Relaxed structures: VBrCl

In VBrCl, every V atom was replaced by Nb or Ta. Each began in the structure of VBrCl, and the atoms and the lattice relaxed within its symmetry.

VBrCl (P3m1), spin-polarized, not the ground state, relaxed in rVV10 (our DFT code):
{"group": "P3m1", "cell": {"a": 3.756, "c": 5.812}, "sites": [["Br", "1c", "2/3", "1/3", 0.2583], ["Cl", "1a", 0, 0, 0.7752], ["V", "1b", "1/3", "2/3", 0.9983]]}

VBrCl (P3m1), spin-polarized, not the ground state, relaxed in HSE06+D3(BJ) (our DFT code):
{"group": "P3m1", "cell": {"a": 3.688, "c": 5.782}, "sites": [["Br", "1c", "2/3", "1/3", 0.2589], ["Cl", "1a", 0, 0, 0.7739], ["V", "1b", "1/3", "2/3", 0.999]]}

VBrCl (P3m1), spin-polarized, not the ground state, relaxed in LDA (SIESTA):
{"group": "P3m1", "cell": {"a": 3.607, "c": 5.571}, "sites": [["Br", "1c", "2/3", "1/3", 0.2634], ["Cl", "1a", 0, 0, 0.7719], ["V", "1b", "1/3", "2/3", 0.9965]]}

NbBrCl (P3m1), unstable to distortion according to a learned potential, relaxed in rVV10 (our DFT code) (doubtful: the cells may be in different spin or electronic states, so their differences needn't come from the stated change):
{"group": "P3m1", "cell": {"a": 3.312, "c": 6.863}, "sites": [["Br", "1c", "2/3", "1/3", 0.282], ["Cl", "1a", 0, 0, 0.7469], ["Nb", "1b", "1/3", "2/3", 0.0028]]}

NbBrCl (P3m1), unstable to distortion according to a learned potential, relaxed in HSE06+D3(BJ) (our DFT code) (doubtful: the cells may be in different spin or electronic states, so their differences needn't come from the stated change):
{"group": "P3m1", "cell": {"a": 3.21, "c": 6.655}, "sites": [["Br", "1c", "2/3", "1/3", 0.2835], ["Cl", "1a", 0, 0, 0.745], ["Nb", "1b", "1/3", "2/3", 0.0033]]}

NbBrCl (P3m1), unstable to distortion according to a learned potential, relaxed in LDA (SIESTA) (doubtful: the cells may be in different spin or electronic states, so their differences needn't come from the stated change):
{"group": "P3m1", "cell": {"a": 3.206, "c": 6.63}, "sites": [["Br", "1c", "2/3", "1/3", 0.2848], ["Cl", "1a", 0, 0, 0.7448], ["Nb", "1b", "1/3", "2/3", 0.0023]]}

TaBrCl (P3m1), unstable to distortion according to a learned potential, relaxed in rVV10 (our DFT code) (doubtful: the cells may be in different spin or electronic states, so their differences needn't come from the stated change):
{"group": "P3m1", "cell": {"a": 3.246, "c": 7.039}, "sites": [["Br", "1c", "2/3", "1/3", 0.2824], ["Cl", "1a", 0, 0, 0.7462], ["Ta", "1b", "1/3", "2/3", 0.0032]]}

TaBrCl (P3m1), unstable to distortion according to a learned potential, relaxed in HSE06+D3(BJ) (our DFT code) (doubtful: the cells may be in different spin or electronic states, so their differences needn't come from the stated change):
{"group": "P3m1", "cell": {"a": 3.164, "c": 6.753}, "sites": [["Br", "1c", "2/3", "1/3", 0.2856], ["Cl", "1a", 0, 0, 0.7428], ["Ta", "1b", "1/3", "2/3", 0.0034]]}

TaBrCl (P3m1), unstable to distortion according to a learned potential, relaxed in LDA (SIESTA) (doubtful: the cells may be in different spin or electronic states, so their differences needn't come from the stated change):
{"group": "P3m1", "cell": {"a": 3.153, "c": 6.753}, "sites": [["Br", "1c", "2/3", "1/3", 0.2848], ["Cl", "1a", 0, 0, 0.7445], ["Ta", "1b", "1/3", "2/3", 0.0025]]}

NbBrCl (P3m1), held on the lattice of VBrCl, relaxed in r2SCAN+D3(BJ) (our DFT code) (doubtful: a missing or small moment may come from starting with too little spin, or none):
{"group": "P3m1", "cell": {"a": 3.711, "c": 5.914}, "sites": [["Br", "1c", "2/3", "1/3", 0.2771], ["Cl", "1a", 0, 0, 0.7525], ["Nb", "1b", "1/3", "2/3", 0.0022]]}

NbBrCl (P3m1), held on the lattice of VBrCl, relaxed in rVV10 (our DFT code) (doubtful: a missing or small moment may come from starting with too little spin, or none):
{"group": "P3m1", "cell": {"a": 3.756, "c": 5.812}, "sites": [["Br", "1c", "2/3", "1/3", 0.2854], ["Cl", "1a", 0, 0, 0.745], ["Nb", "1b", "1/3", "2/3", 0.0013]]}

NbBrCl (P3m1), held on the lattice of VBrCl, relaxed in HSE06+D3(BJ) (our DFT code) (doubtful: a missing or small moment may come from starting with too little spin, or none):
{"group": "P3m1", "cell": {"a": 3.688, "c": 5.782}, "sites": [["Br", "1c", "2/3", "1/3", 0.2797], ["Cl", "1a", 0, 0, 0.7501], ["Nb", "1b", "1/3", "2/3", 0.002]]}

NbBrCl (P3m1), held on the lattice of VBrCl, relaxed in LDA (SIESTA) (doubtful: a missing or small moment may come from starting with too little spin, or none):
{"group": "P3m1", "cell": {"a": 3.607, "c": 5.572}, "sites": [["Br", "1c", "2/3", "1/3", 0.2926], ["Cl", "1a", 0, 0, 0.7387], ["Nb", "1b", "1/3", "2/3", 0.0005]]}
